Crystal record: Sr2YBiO6 (C2/m)

This crystal was derived from Sr2AuBiO6 (C2/m) by replacing Au by Y.

The geometry is from r2SCAN (our DFT code, 500 eV cutoff) under symmetry constraints. Single-point runs followed with the hybrid HSE06 (VASP) and the hybrid DD-PBE0+SOC (our DFT code). Values from PBEsol (our DFT code) follow a separate relaxation.

Computing times, on virtual CPUs of a shared AMD EPYC server
Method | k-points | One run
r2SCAN (our DFT code) | 6×6×6 | 95 s on 1 CPU
PBEsol (our DFT code) | 6×6×6 | 44 s on 1 CPU
r2SCAN+D3(BJ) (our DFT code) | 6×6×6 | 55 s on 1 CPU
DD-PBE0+SOC (our DFT code) | 3×3×3 | 2.8 min on 2 CPUs
HSE06 (VASP) | 3×3×3 | not given
One run is the wall time to compute the 10-atom cell from scratch, at fixed geometry with those k-points, plus any analysis of its bands, orbitals and charges, which differs between methods. One run of DD-PBE0+SOC (our DFT code) leaves out the run for its permittivity. Semilocal runs correct the energies, forces and stresses of HSE06 (VASP) for a coarse k-mesh, and a single run's time leaves them out.

The cell's proportions changed by 47% as it relaxed. DD-PBE0 is a dielectric-dependent global hybrid on PBE, whose share of exact exchange is 1/ε∞. By the cell's electronic permittivity in r2SCAN, 1/ε∞ is 24.2%. The HSE06 k-mesh is coarse, which can put its gap about 0.05 eV off.

Property | r2SCAN | HSE06 | PBEsol | DD-PBE0+SOC
Band gap (eV) | 2.67 | 3.71 | 2.08 | 4.42
Formation energy (eV/atom) | −2.662 | n/a | −2.506 | n/a
Volume per atom (Å³) | 14.92 | n/a | 14.75 | n/a
Mean static permittivity | 23.1 | n/a | 28.3 | n/a
Bulk modulus (GPa) | n/a | n/a | 127 | n/a
Harmonic-mean electron mass (m_e) | 0.522 | 0.505 | 0.499 | n/a

In r2SCAN the gap is nearly direct; the valence edge is mainly O p; the conduction edge is mainly O p, Bi s and Y d.

At 0 K, r2SCAN finds no imaginary vibration at the zone centre, though the machine-learned potential MACE-MPA-0 finds it unstable, with imaginary vibration in a supercell of 80 atoms (down to 89i cm⁻¹).

The crystal is monoclinic (C2/m). Its primitive cell in extended XYZ format, in Å:
10
Lattice="-4.0855 -3.0853 -2.9786 -4.0855 -3.0853 2.9786 -0.21 5.9712 0" pbc="T T T"
O -2.035 0.534 0
O -6.346 -0.733 0
O -4.708 1.439 -1.52
O -3.673 -1.638 1.52
O -3.673 -1.638 -1.52
O -4.708 1.439 1.52
Sr -2.22 3.033 0
Sr -6.161 -3.232 0
Y -4.19 -0.1 0
Bi 0 0 0

Sr has 5 O at 2.51 to 2.63 Å; Y has 6 O at 2.22 to 2.25 Å; Bi has 6 O at 2.10 Å.